NbPdAl (P63/mmc)

This crystal was derived from NbPdGa (P63/mmc) by replacing Ga by Al.

How was it computed?
The geometry is from r2SCAN (our DFT code, 500 eV cutoff) under symmetry constraints. Values from PBEsol (our DFT code) follow a separate relaxation.

Computing times, on virtual CPUs of a shared AMD EPYC server
Method | k-points | One run
r2SCAN (our DFT code) | 10×10×7 | 32 s on 1 CPU
PBEsol (our DFT code) | 10×10×7 | 23 s on 1 CPU
mBEEF (VASP) | 10×10×7 | not given
rSCAN (GPAW) | 10×10×7 | not given
HSE06 (our DFT code) | 8×8×6 | 37 s on 4 CPUs
One run is the wall time to compute the 6-atom cell from scratch, at fixed geometry with those k-points, plus any analysis of its bands, orbitals and charges, which differs between methods.

The plasma energy is the unscreened one, from the bands' slopes on the Fermi surface, which was sampled on a fine grid of its own, and not on the k-mesh. It is not the plasmon's energy, which is shifted by transitions between bands. Among metals that have been measured, Drude fits to optical data mostly come within 10% of such values for simple and noble metals. They are up to about 40% lower for transition metals and their compounds, and lower still for strongly correlated ones. The mean over directions is a root mean square, and can be far from the value in any one direction: here the values in the basal plane and along c differ by a factor of up to 2.1. The resistivity is only the part that phonons cause in a perfect, ordered crystal, by the Boltzmann equation with harmonic phonons and no thermal expansion. In tests, half of 74 compounds measured 1.1 to 2 times r2SCAN's value, or 1.2 to 2.1 times PBEsol's, in part from their defects. A quarter measured more, carbides often several times as much, and a few about a third less than was computed. With a mean free path under about 3 nm a real metal's resistivity begins to saturate. That is left out, and may be why PBEsol puts titanium's and vanadium's about 25% high. The mean over directions is the inverse of the mean conductivity, and is near a polycrystal's value.

What does the calculation predict?
Formation energy (eV/atom): r2SCAN gives −0.511, PBEsol gives −0.509
Volume per atom (Å³): r2SCAN gives 15.74, PBEsol gives 15.47
Resistivity from phonons at 300 K (mean over directions), in μΩ cm: PBEsol gives 35.0
Drude plasma energy (mean over directions), in eV: r2SCAN gives 5.09, PBEsol gives 5.11

It has no band gap in r2SCAN. It has none in HSE06 either.

What is known of its stability?
At 0 K, PBEsol finds no imaginary vibration in a supercell of 192 atoms, though the hybrid HSE06 in our DFT code finds it unstable, with imaginary vibration at the zone centre (down to 35i cm⁻¹).

Where are the atoms?
data_NbPdAl
_symmetry_space_group_name_H-M 'P63/mmc'
_symmetry_Int_Tables_number 194
_cell_length_a 4.507
_cell_length_b 4.507
_cell_length_c 5.368
_cell_angle_alpha 90
_cell_angle_beta 90
_cell_angle_gamma 120
loop_
_atom_site_label
_atom_site_fract_x
_atom_site_fract_y
_atom_site_fract_z
Al1 0.6667 0.3333 0.25
Nb1 0 0 0
Pd1 0.3333 0.6667 0.25